Relaxed structures: SiGe

Biaxial strain was applied to SiGe in the (11-20) plane. Positive strain is tensile. The atoms and the rest of the lattice relaxed, so that the only stress is the imposed one.

SiGe (P63mc), -2.4% biaxial strain in the (11-20) plane, relaxed in PBEsol (GPAW):
{"group": "Cmc2_1", "cell": {"a": 3.966, "b": 6.615, "c": 6.307}, "sites": [["Ge", "4a", 0, 0.3304, 0.0008], ["Si", "4a", 0, 0.3318, 0.6242]]}

SiGe (P63mc), -1.2% biaxial strain in the (11-20) plane, relaxed in PBEsol (GPAW):
{"group": "Cmc2_1", "cell": {"a": 3.937, "b": 6.696, "c": 6.385}, "sites": [["Ge", "4a", 0, 0.3321, 0.0001], ["Si", "4a", 0, 0.3326, 0.6249]]}

SiGe (P63mc), +1.2% biaxial strain in the (11-20) plane, relaxed in PBEsol (GPAW):
{"group": "Cmc2_1", "cell": {"a": 3.893, "b": 6.859, "c": 6.54}, "sites": [["Ge", "4a", 0, 0.3343, 0.4991], ["Si", "4a", 0, 0.334, 0.1259]]}

SiGe (P63mc), +2.4% biaxial strain in the (11-20) plane, relaxed in PBEsol (GPAW):
{"group": "Cmc2_1", "cell": {"a": 3.876, "b": 6.94, "c": 6.617}, "sites": [["Ge", "4a", 0, 0.335, 0.4987], ["Si", "4a", 0, 0.3346, 0.1263]]}

SiGe (P63mc), +2.4% biaxial strain in the (11-20) plane, other dimensions held, relaxed in PBEsol (GPAW):
{"group": "Cmc2_1", "cell": {"a": 3.913, "b": 6.94, "c": 6.617}, "sites": [["Ge", "4a", 0, 0.3345, 0.499], ["Si", "4a", 0, 0.3342, 0.126]]}
